Trigonal CeCuPO from first principles

This crystal was built from CeZnPO (R-3m) by replacing Zn by Cu.

How was it computed?
PBEsol: plane-wave DFT (VASP), gave the structure
MACE-MPA-0: machine-learned potential, relaxed for itself

Computing times, on virtual CPUs of a shared AMD EPYC server
Method | k-points | One run
PBEsol (VASP) | 11×11×11 | 3.6 min on 4 CPUs
r2SCAN (VASP) | 11×11×11 | 3.6 min on 16 CPUs
MACE-MPA-0 | n/a | under 1 s on 1 CPU
One run is the wall time to compute the 8-atom cell from scratch, at fixed geometry with those k-points, plus any analysis of its bands, orbitals and charges, which differs between methods.

The formation energy's elemental references include orthorhombic P.

What does the calculation predict?
Property | Method and value
Band gap (eV) | PBEsol gives 0.15
Formation energy (eV/atom) | PBEsol gives −1.845, MACE-MPA-0 gives −1.867
Volume per atom (Å³) | PBEsol gives 15.57, MACE-MPA-0 gives 16.38
Bulk modulus (GPa) | MACE-MPA-0 gives 117

The PBEsol gap is so narrow that the bands may be crossed or inverted.

What is known of its stability?
At 0 K, MACE-MPA-0 finds no imaginary vibration in a supercell of 32 atoms.

Where are the atoms?
The crystal is trigonal (R-3m). Its primitive cell in POSCAR format:
CeCuPO
1.0
-1.9216 0 3.3282
-1.9216 0 -3.3282
1.9216 -9.7389 1.1094
O P Cu Ce
2 2 2 2
Direct
0.8054 0.6109 0.4163
0.1946 0.3891 0.5837
0.6147 0.2294 0.8442
0.3853 0.7706 0.1558
0.6948 0.3895 0.0843
0.3052 0.6105 0.9157
0.8861 0.7722 0.6583
0.1139 0.2278 0.3417

Ce has 4 O at 2.33 to 2.36 Å; Cu has 4 P at 2.33 to 2.34 Å.